MgCdZnSe2S (C2)

This crystal was derived from MgCdZnS3 (Imm2; itself made from ZnS by substitution) by replacing 66.7% of the S by Se in an ordered pattern.

We optimised the atoms and lattice with plane-wave PBEsol in VASP, keeping the symmetry. We then ran the hybrid HSE06 (VASP) on the result. For comparison we relaxed it with the machine-learned potential PET-OMat-S.

Computing times, on virtual CPUs of a shared Intel Xeon server
Method | k-points | One run
PBEsol (VASP) | 4×4×4 | not given
r2SCAN (GPAW) | 4×4×4 | 6.6 min on 8 CPUs
HLE17 (VASP) | 4×4×4 | not given
SOGGA11-X (VASP) | 2×3×3 | not given
HSE06 (VASP) | 2×3×3 | not given
PET-OMat-S | n/a | under 1 s on 1 CPU
One run is the wall time to compute the 12-atom cell from scratch, at fixed geometry with those k-points, plus any analysis of its bands, orbitals and charges, which differs between methods.

The formation energy's elemental references include the S8 molecule.

Band gap (eV): PBEsol gives 1.46, HSE06 gives 2.63
Formation energy (eV/atom): PBEsol gives −0.838, PET-OMat-S gives −0.876
Volume per atom (Å³): PBEsol gives 24.30, PET-OMat-S gives 25.44
Mean static permittivity: PBEsol gives 9.2

In PBEsol the gap is direct in this ordered cell; the valence edge is mainly Se p and S p. SOGGA11-X typically makes a semiconductor's gap 1.6 eV too wide. The hybrid SOGGA11-X in the program VASP disagrees on the band gap, giving 4.36 eV.

At 0 K, PBEsol finds no imaginary vibration at the zone centre. Its PBEsol energy of mixing from MgCdZnS3 and MgCdZnSe3 in the Imm2 structure is +7 meV/atom.

The crystal is monoclinic (C2). Its primitive cell in POSCAR format:
MgCdZnSe2S
1.0
-4.0861 4.078 0
-4.0914 -4.0834 0
2.0457 2.0417 8.7376
Mg Se S Zn Cd
2 4 2 2 2
Direct
0.0125 0.3187 0.651
0.4875 0.8324 0.651
0.75 0.4934 0.4868
0.25 0.3444 0.1887
0.75 0.1609 0.8218
0.25 0.6639 0.8278
0.25 0.9913 0.4826
0.75 0.846 0.1921
0.5009 0.1548 0.3371
0.9991 0.6823 0.3371
0.9884 0.0007 0.012
0.5116 0.5113 0.012